PbCaHf2O6 (R3m)

PbCaHf2O6 was derived from BaCaTi2O6 (R3m; itself made from BaTiO3 by substitution) by replacing Ba by Pb, then replacing Ti by Hf.

We optimised the atoms and lattice with plane-wave PBEsol in VASP, keeping the symmetry. For comparison we relaxed it with the machine-learned potential MACE-MPA-0.

Computing times, on virtual CPUs of a shared server
Method | k-points | One run
PBEsol (VASP) | 7×7×7 | 4.3 min on 1 CPU
MACE-MPA-0 | n/a | under 1 s on 1 CPU
One run is the wall time to compute the 10-atom cell from scratch, at fixed geometry with those k-points, plus any analysis of its bands, orbitals and charges, which differs between methods.

A machine-learned potential finds that this structure, once disturbed, distorts and gains at least 45 meV per atom. Spin-orbit coupling is left out of the properties listed below, though the crystal holds Pb.

Band gap (eV): PBEsol gives 3.62
Formation energy (eV/atom): PBEsol gives −3.023, MACE-MPA-0 gives −3.089
Volume per atom (Å³): PBEsol gives 13.86, MACE-MPA-0 gives 14.40
Harmonic-mean hole mass (m_e): PBEsol gives 1.57

In PBEsol the gap is indirect; the valence edge is mainly O p.

At 0 K, MACE-MPA-0 finds it unstable, with imaginary vibration at the zone centre (down to 164i cm⁻¹).

The crystal is trigonal (R3m). Its primitive cell in fractional coordinates:
a, b, c = 5.851, 5.851, 5.851 Å; α, β, γ = 59.04°, 59.04°, 59.04°
O 0.5059 0.0301 0.5059
O 0.0301 0.5059 0.5059
O 0.5059 0.5059 0.0301
O 0.0059 0.528 0.0059
O 0.528 0.0059 0.0059
O 0.0059 0.0059 0.528
Ca 0.4697 0.4697 0.4697
Hf 0.7496 0.7496 0.7496
Hf 0.2505 0.2505 0.2505
Pb 0.9772 0.9772 0.9772

Ca has 3 O at 2.37 Å; Hf has 6 O at 2.01 to 2.12 Å; Pb has 3 O at 2.47 Å.